Relaxed structures: MgTe

Biaxial strain was applied to MgTe in the (11-20) plane. Positive strain is tensile. The atoms and the rest of the lattice relaxed, so that the only stress is the imposed one.

MgTe (P63mc), +0.8% biaxial strain in the (11-20) plane, relaxed in PBE (VASP):
{"group": "Cmc2_1", "cell": {"a": 4.572, "b": 8.044, "c": 7.559}, "sites": [["Mg", "4a", 0, 0.3331, 0.5025], ["Te", "4a", 0, 0.3356, 0.1275]]}

MgTe (P63mc), +1.6% biaxial strain in the (11-20) plane, relaxed in PBE (VASP):
{"group": "Cmc2_1", "cell": {"a": 4.539, "b": 8.108, "c": 7.619}, "sites": [["Mg", "4a", 0, 0.3329, 0.5018], ["Te", "4a", 0, 0.3376, 0.1282]]}

MgTe (P63mc), +2.4% biaxial strain in the (11-20) plane, relaxed in PBE (VASP):
{"group": "Cmc2_1", "cell": {"a": 4.509, "b": 8.171, "c": 7.679}, "sites": [["Mg", "4a", 0, 0.333, 0.5012], ["Te", "4a", 0, 0.3392, 0.1288]]}

MgTe (P63mc), +2.4% biaxial strain in the (11-20) plane, other dimensions held, relaxed in PBE (VASP):
{"group": "Cmc2_1", "cell": {"a": 4.607, "b": 8.171, "c": 7.679}, "sites": [["Mg", "4a", 0, 0.3331, 0.5022], ["Te", "4a", 0, 0.3363, 0.1278]]}
